Relaxed structures from a DFT study of Hf on B's site in BAs (F-43m)

They can include metastable forms and reference structures, such as a clean host or a free molecule. Learned potentials proposed many of the starting structures, and made any amorphous part.

A periodic cell (As27B26Hf, charge -2, net moment 1 μB), relaxed in DD-RSH-CAM:
54
Lattice="-7.1767 0 7.1767 0 7.1767 7.1767 -7.1767 7.1767 0" pbc="T T T"
Hf -6.076 6.043 1.148
As -3.619 3.613 3.552
As -8.386 8.379 3.562
As -5.881 6.127 3.72
B -2.418 2.405 4.767
B -9.588 4.805 4.797
B -4.785 4.8 4.795
B -7.206 7.211 4.8
As -8.403 10.789 5.947
As -5.998 3.603 5.962
As -8.389 6.002 5.968
As -3.6 6 5.952
As -10.797 8.386 5.971
As -6.007 8.388 5.957
B -2.471 4.78 7.145
B -7.236 9.533 7.12
B -4.824 11.887 7.089
B -4.785 2.442 7.188
B -7.187 4.806 7.173
B -9.562 7.219 7.163
B -4.802 7.192 7.167
As -6.056 10.58 8.311
As -8.56 13.137 8.334
As -8.384 3.598 8.357
As -5.995 6.005 8.364
As -10.645 6.076 8.395
As -8.402 8.399 8.361
As -3.586 8.385 8.353
As -13.16 8.513 8.398
As -10.777 10.785 8.355
B -7.358 11.792 9.47
B -7.176 2.448 9.6
B -9.562 4.803 9.568
B -4.798 4.806 9.569
B -7.196 7.199 9.566
B -2.437 7.172 9.583
B -9.558 9.62 9.58
B -4.796 9.557 9.564
B -11.845 7.312 9.697
As -8.395 6.006 10.76
As -10.697 8.446 10.819
As -5.998 8.398 10.765
As -13.174 10.799 10.771
As -8.374 10.762 10.803
As -10.781 13.182 10.765
B -7.195 4.804 11.923
B -4.792 7.183 11.925
B -9.546 7.226 11.995
B -11.968 9.605 11.976
B -7.216 9.561 11.994
As -13.23 13.229 13.001
As -8.28 8.29 13.24
As -10.757 10.763 13.174
B -9.544 9.553 14.318

A periodic cell (As27B26Hf, net moment 1 μB), relaxed in DD-RSH-CAM:
54
Lattice="-7.1767 0 7.1767 0 7.1767 7.1767 -7.1767 7.1767 0" pbc="T T T"
Hf -0.873 0.868 0.844
As -3.567 3.568 3.547
As -5.954 5.959 3.551
As -8.329 8.353 3.618
B -2.382 2.38 4.762
B -4.763 4.763 4.766
B -7.134 7.141 4.774
As -3.563 5.956 5.945
As -8.35 10.748 5.947
As -5.955 3.559 5.95
As -8.349 5.965 5.956
As -10.745 8.354 5.952
As -5.96 8.356 5.952
B -7.13 4.78 7.144
B -4.784 7.132 7.137
B -9.597 11.885 7.145
B -9.544 7.165 7.157
B -7.161 9.548 7.156
B -11.882 9.601 7.151
As -8.319 3.636 8.333
As -10.747 5.962 8.331
As -5.959 5.96 8.349
As -3.652 8.333 8.32
As -8.354 8.358 8.347
As -5.954 10.749 8.33
As -10.751 10.76 8.349
As -12.883 8.448 8.455
As -8.443 12.869 8.454
B -9.556 4.765 9.54
B -7.158 7.161 9.544
B -4.767 9.559 9.545
B -11.876 7.142 9.599
B -14.258 9.626 9.613
B -9.548 9.554 9.553
B -7.13 11.875 9.594
B -11.942 11.959 9.567
B -9.623 14.277 9.591
As -8.35 5.955 10.729
As -10.748 8.353 10.745
As -5.95 8.351 10.729
As -8.344 10.751 10.743
As -13.134 10.814 10.806
As -10.798 13.154 10.808
B -9.595 7.142 11.872
B -7.135 9.592 11.868
B -9.546 11.948 11.949
B -11.94 9.559 11.952
B -14.331 12.001 11.997
B -11.997 14.334 12
As -8.445 8.454 12.83
As -10.787 10.8 13.136
As -13.277 13.277 13.261
B -9.592 9.576 14.236
B -11.998 12.004 14.309

A periodic cell (As27B26Hf, charge +2, net moment 1 μB), relaxed in DD-RSH-CAM:
54
Lattice="-7.1767 0 7.1767 0 7.1767 7.1767 -7.1767 7.1767 0" pbc="T T T"
Hf -0.562 0.569 0.646
As -3.57 3.574 3.557
As -5.967 5.968 3.568
As -8.334 8.341 3.588
B -2.377 2.382 4.741
B -4.769 4.769 4.751
B -7.146 7.151 4.772
As -5.968 3.59 5.947
As -3.59 5.968 5.946
As -10.734 8.358 5.948
As -8.352 10.738 5.948
As -8.361 5.974 5.964
As -5.969 8.365 5.964
B -4.7 2.449 7.089
B -2.445 4.702 7.088
B -7.149 4.784 7.142
B -4.779 7.153 7.142
B -9.549 7.171 7.158
B -7.167 9.553 7.159
As -8.337 3.594 8.333
As -10.737 5.962 8.344
As -3.588 8.344 8.332
As -5.959 10.742 8.344
As -5.972 5.978 8.355
As -8.361 8.365 8.356
As -10.762 10.766 8.372
As -12.772 8.583 8.55
As -8.579 12.777 8.542
B -9.551 4.762 9.548
B -7.167 7.172 9.546
B -4.758 9.556 9.547
B -4.789 4.796 9.564
B -11.872 7.127 9.602
B -14.29 9.606 9.589
B -9.55 9.554 9.554
B -7.128 11.875 9.598
B -9.599 14.301 9.587
As -8.354 5.964 10.735
As -5.96 8.361 10.735
As -10.752 8.364 10.77
As -13.149 10.821 10.818
As -8.358 10.756 10.769
As -10.815 13.156 10.818
B -9.604 7.134 11.877
B -7.136 9.604 11.879
B -7.177 4.841 12.003
B -4.835 7.184 12.003
B -11.954 9.57 11.955
B -9.564 11.958 11.954
As -8.508 8.505 12.841
As -10.801 10.807 13.152
As -13.284 13.293 13.288
B -9.587 9.591 14.276
B -12.003 12.008 14.34

A periodic cell (As27B26Hf, charge -1, net moment 2 μB), relaxed in DD-RSH-CAM:
54
Lattice="-7.1767 0 7.1767 0 7.1767 7.1767 -7.1767 7.1767 0" pbc="T T T"
Hf -1.052 1.079 1.047
As -3.565 3.594 3.547
As -5.958 5.99 3.549
As -8.36 8.354 3.7
B -2.386 2.413 4.779
B -9.548 4.789 4.762
B -4.762 4.792 4.763
B -7.127 7.165 4.788
As -5.953 3.579 5.943
As -8.345 5.986 5.947
As -3.554 5.989 5.948
As -10.747 8.374 5.938
As -5.955 8.382 5.948
As -8.347 10.781 5.943
B -7.125 4.816 7.13
B -4.789 7.162 7.133
B -11.885 9.597 7.143
B -9.544 7.186 7.151
B -7.159 9.575 7.152
B -9.572 11.924 7.156
As -8.343 3.739 8.31
As -10.758 5.991 8.33
As -5.955 5.985 8.339
As -8.351 8.379 8.342
As -3.7 8.365 8.318
As -10.744 10.77 8.335
As -5.961 10.784 8.331
As -12.952 8.4 8.35
As -8.357 12.988 8.354
B -4.769 4.784 9.542
B -7.155 7.183 9.542
B -9.547 9.575 9.546
B -4.786 9.587 9.548
B -9.564 4.817 9.55
B -11.899 7.189 9.576
B -14.251 9.654 9.589
B -7.158 11.926 9.581
B -9.626 14.298 9.622
As -8.349 5.982 10.737
As -10.742 8.377 10.739
As -5.951 8.374 10.733
As -8.347 10.764 10.741
As -13.139 10.816 10.777
As -10.795 13.152 10.775
B -9.568 7.188 11.891
B -11.941 9.58 11.938
B -7.15 9.587 11.89
B -14.31 12.001 11.97
B -11.968 14.337 11.965
As -8.332 8.36 12.945
As -10.783 10.813 13.127
As -13.234 13.266 13.208
B -9.6 9.638 14.238
B -11.981 12.009 14.294

A periodic cell (As27B26Hf, charge +1), relaxed in HSE06:
54
Lattice="-7.1767 0 7.1767 0 7.1767 7.1767 -7.1767 7.1767 0" pbc="T T T"
Hf -6.603 6.606 0.629
B -2.492 0.054 2.446
B -0.058 2.485 2.442
As -3.615 3.607 3.559
As -6.025 6.014 3.588
As -8.4 8.393 3.573
B -0.045 4.746 4.7
B -2.419 2.414 4.767
B -4.807 4.798 4.755
B -7.214 7.206 4.78
B -2.356 7.175 4.826
B -4.797 9.569 4.779
As -3.622 5.997 5.95
As -6.008 3.612 5.951
As -8.392 5.992 5.965
As -10.783 8.389 5.953
As -6.001 8.383 5.964
As -8.395 10.777 5.954
B -4.746 2.476 7.121
B -2.482 4.738 7.122
B -9.584 7.203 7.149
B -7.211 9.576 7.149
B -7.194 4.802 7.166
B -4.809 7.186 7.165
As -8.403 3.609 8.344
As -10.773 6.007 8.329
As -3.618 8.394 8.345
As -10.775 10.767 8.349
As -6.017 10.765 8.33
As -5.999 5.991 8.354
As -8.391 8.382 8.352
As -13.009 8.73 8.529
As -8.738 13.002 8.533
B -7.195 7.185 9.548
B -9.6 4.799 9.55
B -4.805 4.797 9.555
B -11.944 7.228 9.594
B -9.577 9.567 9.563
B -4.808 9.594 9.551
B -7.244 11.936 9.593
As -8.401 5.996 10.734
As -6.006 8.392 10.733
As -10.727 8.375 10.801
As -8.386 10.719 10.8
As -13.181 10.775 10.759
As -10.783 13.173 10.759
B -4.75 7.219 11.875
B -7.186 9.524 12.002
B -9.577 11.966 11.956
As -13.014 13.011 12.818
As -10.73 10.721 13.14
As -8.257 8.242 13.262
B -9.53 9.521 14.34
B -11.939 11.931 14.277

A periodic cell (As27B26Hf, charge +1), relaxed in HSE06:
54
Lattice="-7.1767 0 7.1767 0 7.1767 7.1767 -7.1767 7.1767 0" pbc="T T T"
Hf -0.579 0.581 0.621
B -7.121 4.69 2.441
B -4.688 7.122 2.445
As -3.567 3.57 3.554
As -5.96 5.961 3.572
As -8.331 8.337 3.581
B -2.372 2.377 4.748
B -4.762 4.763 4.764
B -7.144 7.148 4.779
As -5.964 3.578 5.95
As -3.576 5.965 5.949
As -10.735 8.355 5.942
As -8.349 10.74 5.942
As -8.36 5.97 5.96
As -5.966 8.363 5.96
B -4.696 2.439 7.114
B -2.435 4.698 7.114
B -7.146 4.779 7.146
B -4.774 7.15 7.146
B -9.548 7.169 7.162
B -7.165 9.551 7.162
As -8.342 3.589 8.323
As -10.74 5.96 8.341
As -3.584 8.347 8.323
As -5.957 10.744 8.34
As -10.759 10.763 8.347
As -5.967 5.972 8.35
As -8.36 8.364 8.352
As -12.793 8.525 8.525
As -8.523 12.796 8.522
B -9.55 4.76 9.546
B -7.163 7.168 9.546
B -4.757 9.554 9.545
B -4.78 4.786 9.56
B -14.291 9.592 9.584
B -9.553 9.556 9.554
B -9.587 14.301 9.583
As -8.353 5.961 10.729
As -5.957 8.358 10.729
As -10.751 8.358 10.759
As -13.151 10.81 10.794
As -8.353 10.754 10.757
As -10.805 13.157 10.794
B -9.604 7.134 11.874
B -7.135 9.605 11.875
B -7.169 4.832 11.999
B -4.825 7.176 11.998
B -11.957 9.566 11.952
B -9.561 11.96 11.95
As -8.516 8.515 12.821
As -10.806 10.811 13.136
As -13.283 13.293 13.261
B -9.597 9.601 14.271
B -12.006 12.011 14.336

A periodic cell (As27B26Hf, atomic moments summing to 0.6 μB), relaxed in HSE06:
54
Lattice="-7.1767 0 7.1767 0 7.1767 7.1767 -7.1767 7.1767 0" pbc="T T T"
Hf -6.142 6.142 1.04
B -4.778 2.386 2.395
As -3.595 3.602 3.572
As -8.384 8.389 3.569
As -6.007 5.985 3.686
B -2.399 2.407 4.787
B -9.595 4.805 4.792
B -4.778 4.785 4.8
B -7.211 7.21 4.802
B -4.809 9.594 4.789
As -6.002 3.599 5.968
As -8.386 5.994 5.972
As -3.595 6.004 5.972
As -10.785 8.394 5.968
As -5.994 8.388 5.976
As -8.387 10.796 5.972
B -4.766 2.457 7.171
B -7.186 4.803 7.175
B -2.452 4.771 7.176
B -9.552 7.223 7.153
B -4.8 7.188 7.176
B -7.218 9.563 7.16
As -8.387 3.595 8.347
As -3.59 8.388 8.347
As -10.634 6.021 8.359
As -5.995 5.997 8.365
As -8.389 8.394 8.37
As -13.156 8.578 8.378
As -6.028 10.654 8.379
As -10.78 10.781 8.365
As -8.566 13.15 8.397
B -7.195 2.454 9.595
B -9.555 4.783 9.573
B -4.802 4.803 9.569
B -7.189 7.193 9.565
B -2.45 7.195 9.602
B -11.881 7.255 9.605
B -9.591 9.581 9.571
B -7.266 11.881 9.633
As -8.396 6.006 10.756
As -10.744 8.398 10.811
As -6 8.399 10.755
As -8.411 10.73 10.815
As -13.178 10.789 10.76
As -10.785 13.177 10.761
B -7.201 4.786 11.909
B -4.774 7.205 11.908
B -9.558 7.216 11.988
B -7.213 9.557 11.988
As -13.188 13.197 12.94
As -8.304 8.308 13.22
As -10.753 10.75 13.154
B -9.55 9.553 14.313
B -11.928 11.961 14.256

A periodic cell (As27B26Hf, charge -1), relaxed in HSE06:
54
Lattice="-7.1767 0 7.1767 0 7.1767 7.1767 -7.1767 7.1767 0" pbc="T T T"
Hf -1.118 1.157 1.073
As -3.562 3.581 3.526
As -5.961 5.988 3.54
As -8.284 8.418 3.666
B -4.764 4.779 4.745
B -2.38 2.406 4.773
B -9.534 4.785 4.772
B -7.129 7.168 4.781
As -5.958 3.576 5.945
As -3.567 5.976 5.93
As -10.75 8.373 5.948
As -5.958 8.377 5.946
As -8.348 10.785 5.944
As -8.345 5.987 5.958
B -2.498 9.5 7.024
B -7.115 4.811 7.143
B -2.397 4.757 7.15
B -4.812 7.136 7.112
B -7.16 9.576 7.147
B -9.545 7.188 7.154
B -11.897 9.603 7.161
As -10.758 5.99 8.326
As -5.953 5.973 8.345
As -3.764 8.332 8.294
As -8.348 8.38 8.344
As -10.74 10.782 8.343
As -5.967 10.791 8.328
As -8.357 13.025 8.329
As -8.241 3.733 8.396
As -13.008 8.419 8.376
B -9.555 4.807 9.531
B -2.514 7.116 9.535
B -7.156 7.178 9.543
B -9.548 9.576 9.546
B -4.799 9.586 9.534
B -11.909 7.199 9.568
B -7.169 11.937 9.56
B -11.918 11.983 9.561
B -14.219 9.707 9.657
As -8.354 5.972 10.729
As -10.74 8.379 10.742
As -5.952 8.375 10.734
As -8.345 10.764 10.74
As -13.093 10.843 10.816
As -10.769 13.172 10.789
B -9.566 7.167 11.883
B -7.156 9.576 11.897
B -11.921 9.585 11.955
B -14.308 12.011 11.974
B -11.967 14.34 11.966
As -8.303 8.303 12.941
As -10.763 10.801 13.144
As -13.229 13.268 13.208
B -11.976 12.006 14.289

A periodic cell (As27B26Hf, charge -2, atomic moments summing to 0.6 μB), relaxed in HSE06:
54
Lattice="-7.1767 0 7.1767 0 7.1767 7.1767 -7.1767 7.1767 0" pbc="T T T"
Hf -6.08 6.04 1.153
As -3.621 3.614 3.552
As -8.385 8.378 3.563
As -5.875 6.133 3.714
B -2.42 2.405 4.764
B -9.587 4.804 4.797
B -4.786 4.804 4.794
B -7.202 7.21 4.799
As -8.403 10.787 5.947
As -5.997 3.602 5.963
As -8.386 6 5.969
As -3.599 6 5.954
As -10.795 8.386 5.971
As -6.004 8.386 5.959
B -2.471 4.779 7.144
B -7.236 9.531 7.117
B -4.832 11.892 7.091
B -4.784 2.439 7.189
B -7.186 4.804 7.174
B -9.561 7.219 7.163
B -4.801 7.191 7.168
As -6.061 10.583 8.308
As -8.558 13.133 8.333
As -8.385 3.599 8.36
As -5.994 6.001 8.366
As -10.653 6.082 8.397
As -8.399 8.396 8.362
As -3.587 8.385 8.356
As -13.157 8.507 8.401
As -10.776 10.782 8.356
B -7.366 11.789 9.454
B -7.176 2.446 9.6
B -9.564 4.807 9.567
B -4.797 4.803 9.569
B -7.194 7.197 9.566
B -2.436 7.169 9.582
B -9.554 9.621 9.579
B -4.8 9.558 9.562
B -11.844 7.319 9.698
As -8.394 6.006 10.762
As -5.997 8.395 10.767
As -10.694 8.45 10.819
As -13.173 10.797 10.772
As -8.372 10.765 10.8
As -10.78 13.179 10.765
B -7.194 4.802 11.924
B -4.792 7.18 11.926
B -9.547 7.229 11.995
B -11.967 9.606 11.977
B -7.218 9.563 11.992
As -13.226 13.223 13.008
As -8.285 8.299 13.238
As -10.759 10.767 13.176
B -9.547 9.556 14.32

A periodic cell (As27B26Hf, atomic moments summing to 0.6 μB), relaxed in HSE06:
54
Lattice="-7.1767 0 7.1767 0 7.1767 7.1767 -7.1767 7.1767 0" pbc="T T T"
Hf -0.879 0.872 0.847
As -3.566 3.567 3.546
As -5.954 5.958 3.553
As -8.333 8.352 3.619
B -2.381 2.382 4.763
B -9.546 4.772 4.774
B -4.76 4.764 4.763
B -7.135 7.141 4.773
As -5.956 3.564 5.948
As -3.565 5.957 5.946
As -8.353 5.968 5.959
As -10.747 8.355 5.954
As -5.964 8.358 5.957
As -8.351 10.751 5.951
B -7.131 4.782 7.145
B -4.783 7.134 7.139
B -11.886 9.601 7.149
B -9.598 11.887 7.146
B -9.546 7.168 7.159
B -7.163 9.55 7.158
As -8.318 3.641 8.337
As -10.749 5.962 8.331
As -5.961 5.964 8.35
As -3.651 8.329 8.325
As -5.954 10.751 8.331
As -12.893 8.446 8.448
As -8.357 8.362 8.352
As -10.754 10.76 8.351
As -8.44 12.877 8.446
B -9.556 4.77 9.541
B -7.159 7.164 9.544
B -4.768 9.558 9.542
B -11.881 7.144 9.594
B -14.261 9.623 9.608
B -9.551 9.556 9.554
B -7.133 11.879 9.59
B -11.945 11.959 9.564
B -9.62 14.276 9.587
As -8.348 5.955 10.731
As -10.751 8.353 10.747
As -5.949 8.352 10.73
As -8.344 10.753 10.745
As -13.134 10.81 10.804
As -10.796 13.15 10.804
B -9.592 7.143 11.872
B -7.137 9.588 11.869
B -11.942 9.557 11.953
B -14.328 11.998 11.994
B -11.992 14.333 11.995
As -8.435 8.441 12.84
As -10.78 10.79 13.138
As -13.263 13.267 13.254
B -9.583 9.567 14.237
B -11.991 11.997 14.307

A periodic cell (As27B26Hf, charge -3), relaxed in HSE06:
54
Lattice="-7.1767 0 7.1767 0 7.1767 7.1767 -7.1767 7.1767 0" pbc="T T T"
Hf -6.075 5.994 1.186
As -3.617 3.619 3.549
As -8.382 8.368 3.561
As -5.842 6.151 3.729
B -2.414 2.407 4.76
B -9.6 4.793 4.811
B -4.774 4.808 4.798
B -7.199 7.196 4.796
As -6.011 8.379 5.949
As -8.392 10.788 5.948
As -5.993 3.601 5.96
As -8.392 5.998 5.966
As -3.597 5.996 5.95
As -10.784 8.388 5.966
B -11.901 4.843 7.107
B -2.482 4.774 7.136
B -7.22 9.53 7.113
B -4.793 2.425 7.191
B -7.188 4.802 7.173
B -9.552 7.219 7.162
B -4.804 7.19 7.163
As -8.551 13.103 8.327
As -8.384 3.595 8.367
As -10.621 6.05 8.351
As -5.994 6.003 8.365
As -8.389 8.406 8.357
As -3.592 8.387 8.355
As -13.191 8.489 8.387
As -6.13 10.585 8.355
As -10.783 10.774 8.352
B -7.441 11.738 9.421
B -7.175 2.447 9.601
B -9.554 4.81 9.572
B -4.796 4.803 9.568
B -7.189 7.203 9.567
B -2.431 7.156 9.571
B -9.552 9.623 9.58
B -4.81 9.571 9.557
B -11.862 7.309 9.69
As -8.387 6.011 10.769
As -10.701 8.445 10.795
As -5.989 8.401 10.769
As -13.174 10.801 10.776
As -8.391 10.768 10.811
As -10.775 13.178 10.766
B -7.179 4.818 11.937
B -4.784 7.185 11.925
B -9.552 7.235 11.989
B -11.973 9.6 11.974
B -7.222 9.565 11.992
As -13.237 13.268 13.025
As -8.284 8.295 13.24
As -10.777 10.773 13.189
B -9.553 9.558 14.321

A periodic cell (As27B26Hf, charge +2, atomic moments summing to 0.8 μB), relaxed in HSE06:
54
Lattice="-7.1767 0 7.1767 0 7.1767 7.1767 -7.1767 7.1767 0" pbc="T T T"
Hf -0.555 0.563 0.643
As -3.57 3.574 3.557
As -5.968 5.969 3.57
As -8.333 8.34 3.586
B -2.377 2.382 4.74
B -4.769 4.769 4.75
B -7.147 7.152 4.774
As -5.968 3.592 5.947
As -3.592 5.969 5.946
As -10.733 8.358 5.947
As -8.353 10.738 5.947
As -8.362 5.975 5.964
As -5.97 8.366 5.965
B -4.699 2.449 7.087
B -2.446 4.701 7.086
B -7.149 4.785 7.143
B -4.779 7.154 7.143
B -9.55 7.172 7.159
B -7.167 9.554 7.159
As -8.337 3.593 8.332
As -10.738 5.963 8.345
As -3.587 8.343 8.332
As -5.959 10.742 8.345
As -5.973 5.979 8.356
As -8.361 8.365 8.355
As -10.762 10.766 8.373
As -8.581 12.775 8.543
As -12.77 8.586 8.551
B -9.551 4.762 9.548
B -7.168 7.173 9.546
B -4.758 9.556 9.548
B -4.789 4.796 9.563
B -11.872 7.128 9.603
B -14.29 9.606 9.587
B -9.55 9.554 9.553
B -7.13 11.875 9.599
B -9.597 14.3 9.585
As -8.355 5.964 10.735
As -5.96 8.361 10.735
As -10.752 8.366 10.771
As -13.148 10.821 10.817
As -8.361 10.755 10.769
As -10.814 13.156 10.817
B -9.605 7.135 11.878
B -7.136 9.604 11.879
B -7.176 4.84 12.002
B -4.835 7.183 12.002
B -11.955 9.571 11.956
B -9.565 11.959 11.955
As -8.508 8.506 12.844
As -10.8 10.806 13.153
As -13.282 13.29 13.286
B -9.586 9.59 14.278
B -12.002 12.008 14.341

A periodic cell (As27B26Hf, charge -1, atomic moments summing to 1.1 μB), relaxed in HSE06:
54
Lattice="-7.1767 0 7.1767 0 7.1767 7.1767 -7.1767 7.1767 0" pbc="T T T"
Hf -1.049 1.077 1.044
As -3.564 3.593 3.547
As -5.959 5.989 3.55
As -8.357 8.355 3.694
B -2.385 2.412 4.778
B -9.548 4.79 4.762
B -4.762 4.792 4.761
B -7.129 7.165 4.787
As -5.953 3.58 5.943
As -8.347 5.987 5.949
As -3.555 5.988 5.949
As -10.747 8.375 5.94
As -8.348 10.781 5.944
As -5.958 8.382 5.951
B -7.125 4.816 7.129
B -4.79 7.162 7.133
B -11.887 9.597 7.144
B -9.546 7.187 7.152
B -7.161 9.576 7.153
B -9.573 11.925 7.157
As -8.34 3.735 8.309
As -10.758 5.991 8.334
As -5.956 5.986 8.341
As -8.353 8.379 8.345
As -3.695 8.363 8.316
As -10.745 10.77 8.337
As -5.961 10.783 8.332
As -12.958 8.402 8.351
As -8.359 12.994 8.355
B -9.561 4.815 9.549
B -4.769 4.785 9.542
B -7.156 7.183 9.543
B -9.549 9.575 9.547
B -4.784 9.585 9.546
B -11.902 7.19 9.575
B -14.251 9.652 9.585
B -7.159 11.927 9.579
B -9.62 14.299 9.617
As -8.35 5.983 10.739
As -10.745 8.377 10.741
As -5.951 8.374 10.734
As -8.348 10.765 10.741
As -13.139 10.814 10.775
As -10.79 13.154 10.772
B -9.569 7.189 11.892
B -11.942 9.58 11.94
B -7.151 9.589 11.89
B -14.309 12 11.968
B -11.965 14.336 11.962
As -8.336 8.364 12.948
As -10.781 10.811 13.128
As -13.227 13.26 13.203
B -9.596 9.634 14.24
B -11.979 12.007 14.295

A periodic cell (As27B26Hf, charge +1), relaxed in DD-RSH-CAM:
54
Lattice="-7.1767 0 7.1767 0 7.1767 7.1767 -7.1767 7.1767 0" pbc="T T T"
Hf -0.572 0.574 0.614
B -7.122 4.69 2.441
B -4.687 7.122 2.446
As -3.567 3.57 3.554
As -5.961 5.962 3.571
As -8.332 8.337 3.581
B -2.373 2.378 4.749
B -4.763 4.763 4.764
B -7.145 7.148 4.779
As -5.965 3.578 5.95
As -3.577 5.965 5.949
As -10.736 8.354 5.942
As -8.349 10.74 5.942
As -8.36 5.969 5.96
As -5.966 8.363 5.96
B -4.697 2.44 7.114
B -2.435 4.698 7.114
B -7.147 4.779 7.147
B -4.774 7.151 7.147
B -9.548 7.169 7.162
B -7.165 9.551 7.162
As -8.342 3.589 8.323
As -10.74 5.96 8.34
As -5.967 5.972 8.35
As -3.584 8.347 8.324
As -5.957 10.744 8.34
As -10.758 10.763 8.348
As -8.36 8.363 8.351
As -12.795 8.527 8.527
As -8.524 12.798 8.522
B -9.55 4.76 9.547
B -7.163 7.168 9.546
B -4.758 9.555 9.547
B -4.781 4.786 9.561
B -14.293 9.592 9.585
B -9.552 9.555 9.554
B -9.587 14.303 9.584
As -8.352 5.961 10.729
As -5.958 8.358 10.729
As -10.751 8.358 10.759
As -13.151 10.809 10.792
As -8.353 10.753 10.756
As -10.804 13.157 10.793
B -9.604 7.135 11.874
B -7.136 9.605 11.875
B -7.169 4.83 11.997
B -4.824 7.176 11.997
B -11.957 9.566 11.952
B -9.561 11.96 11.951
As -8.517 8.515 12.823
As -10.804 10.809 13.135
As -13.28 13.29 13.258
B -9.597 9.601 14.273
B -12.005 12.01 14.336

A periodic cell (As27B26Hf, atomic moments summing to 0.6 μB), relaxed in DD-RSH-CAM:
54
Lattice="-7.1767 0 7.1767 0 7.1767 7.1767 -7.1767 7.1767 0" pbc="T T T"
Hf -6.139 6.139 1.044
B -4.777 2.386 2.396
As -3.595 3.602 3.572
As -8.384 8.389 3.569
As -6.007 5.984 3.687
B -2.399 2.407 4.788
B -9.595 4.805 4.792
B -4.778 4.785 4.801
B -7.21 7.21 4.803
B -4.809 9.594 4.789
As -6.002 3.599 5.968
As -8.386 5.994 5.972
As -3.595 6.005 5.971
As -10.785 8.393 5.968
As -5.994 8.388 5.976
As -8.386 10.796 5.973
B -4.767 2.456 7.172
B -7.186 4.803 7.175
B -2.451 4.772 7.177
B -9.552 7.222 7.154
B -4.8 7.189 7.177
B -7.217 9.563 7.162
As -8.387 3.595 8.347
As -3.59 8.388 8.347
As -10.635 6.02 8.359
As -5.996 5.998 8.364
As -8.389 8.393 8.369
As -13.158 8.574 8.376
As -6.027 10.654 8.379
As -10.781 10.781 8.364
As -8.562 13.152 8.396
B -7.193 2.453 9.595
B -9.555 4.783 9.574
B -4.802 4.804 9.569
B -7.189 7.193 9.565
B -2.449 7.194 9.602
B -11.88 7.255 9.606
B -9.591 9.581 9.57
B -7.266 11.88 9.634
As -8.396 6.005 10.756
As -10.745 8.398 10.809
As -6 8.399 10.755
As -8.411 10.731 10.814
As -13.179 10.789 10.759
As -10.786 13.178 10.761
B -7.2 4.787 11.91
B -4.775 7.204 11.91
B -9.56 7.216 11.986
B -7.213 9.559 11.986
As -13.192 13.199 12.943
As -8.308 8.312 13.214
As -10.753 10.75 13.153
B -9.551 9.554 14.313
B -11.927 11.959 14.254

A periodic cell (As27B26Hf, charge -1), relaxed in DD-RSH-CAM:
54
Lattice="-7.1767 0 7.1767 0 7.1767 7.1767 -7.1767 7.1767 0" pbc="T T T"
Hf -1.118 1.157 1.076
As -3.564 3.582 3.527
As -5.962 5.989 3.541
As -8.285 8.419 3.666
B -4.765 4.781 4.748
B -2.381 2.406 4.773
B -9.534 4.784 4.772
B -7.13 7.169 4.782
As -5.96 3.576 5.946
As -3.566 5.978 5.931
As -10.75 8.373 5.947
As -5.958 8.377 5.946
As -8.348 10.785 5.944
As -8.345 5.987 5.958
B -2.496 9.505 7.023
B -7.117 4.81 7.145
B -4.809 7.14 7.115
B -7.16 9.576 7.148
B -2.395 4.758 7.151
B -9.545 7.188 7.154
B -11.898 9.601 7.162
As -10.759 5.99 8.326
As -5.953 5.974 8.344
As -3.759 8.334 8.295
As -8.348 8.38 8.343
As -10.739 10.781 8.341
As -5.967 10.79 8.328
As -8.354 13.029 8.327
As -8.245 3.732 8.397
As -13.012 8.416 8.375
B -9.556 4.808 9.533
B -2.513 7.115 9.538
B -7.156 7.178 9.543
B -9.547 9.575 9.546
B -4.798 9.586 9.535
B -11.91 7.2 9.568
B -7.169 11.938 9.56
B -11.919 11.982 9.56
B -14.221 9.707 9.656
As -8.354 5.973 10.729
As -10.739 8.378 10.741
As -5.952 8.376 10.733
As -8.344 10.763 10.739
As -13.095 10.842 10.813
As -10.769 13.171 10.787
B -9.563 7.169 11.885
B -7.157 9.575 11.898
B -11.922 9.585 11.954
B -14.309 12.008 11.971
B -11.966 14.339 11.965
As -8.298 8.301 12.946
As -10.764 10.8 13.142
As -13.227 13.263 13.202
B -11.975 12.005 14.289

A periodic cell (As27B26Hf, charge -2, atomic moments summing to 0.5 μB), relaxed in DD-RSH-CAM:
54
Lattice="-7.1767 0 7.1767 0 7.1767 7.1767 -7.1767 7.1767 0" pbc="T T T"
Hf -6.077 6.042 1.149
As -3.62 3.614 3.553
As -8.385 8.379 3.565
As -5.882 6.128 3.714
B -2.418 2.406 4.767
B -9.586 4.805 4.796
B -4.786 4.804 4.795
B -7.203 7.21 4.801
As -8.401 10.787 5.948
As -5.997 3.602 5.962
As -8.387 6 5.969
As -3.599 5.999 5.955
As -10.794 8.385 5.971
As -6.005 8.387 5.96
B -2.468 4.781 7.148
B -7.234 9.533 7.122
B -4.828 11.891 7.089
B -4.784 2.439 7.19
B -7.187 4.803 7.174
B -9.561 7.218 7.165
B -4.801 7.191 7.169
As -6.057 10.586 8.309
As -8.554 13.136 8.335
As -8.385 3.598 8.359
As -5.994 6.002 8.365
As -10.652 6.079 8.395
As -8.398 8.396 8.362
As -3.587 8.385 8.356
As -13.158 8.507 8.398
As -10.776 10.783 8.357
B -7.358 11.793 9.465
B -7.176 2.445 9.599
B -9.564 4.806 9.567
B -4.797 4.803 9.569
B -7.194 7.197 9.566
B -2.435 7.17 9.583
B -9.557 9.618 9.58
B -4.798 9.559 9.563
B -11.848 7.313 9.697
As -8.394 6.005 10.761
As -10.7 8.445 10.816
As -5.997 8.396 10.766
As -13.174 10.797 10.771
As -8.373 10.764 10.797
As -10.78 13.18 10.765
B -7.193 4.803 11.924
B -4.792 7.18 11.926
B -9.55 7.227 11.992
B -11.968 9.604 11.976
B -7.217 9.565 11.989
As -13.229 13.227 13.006
As -8.291 8.302 13.23
As -10.761 10.767 13.173
B -9.549 9.557 14.318
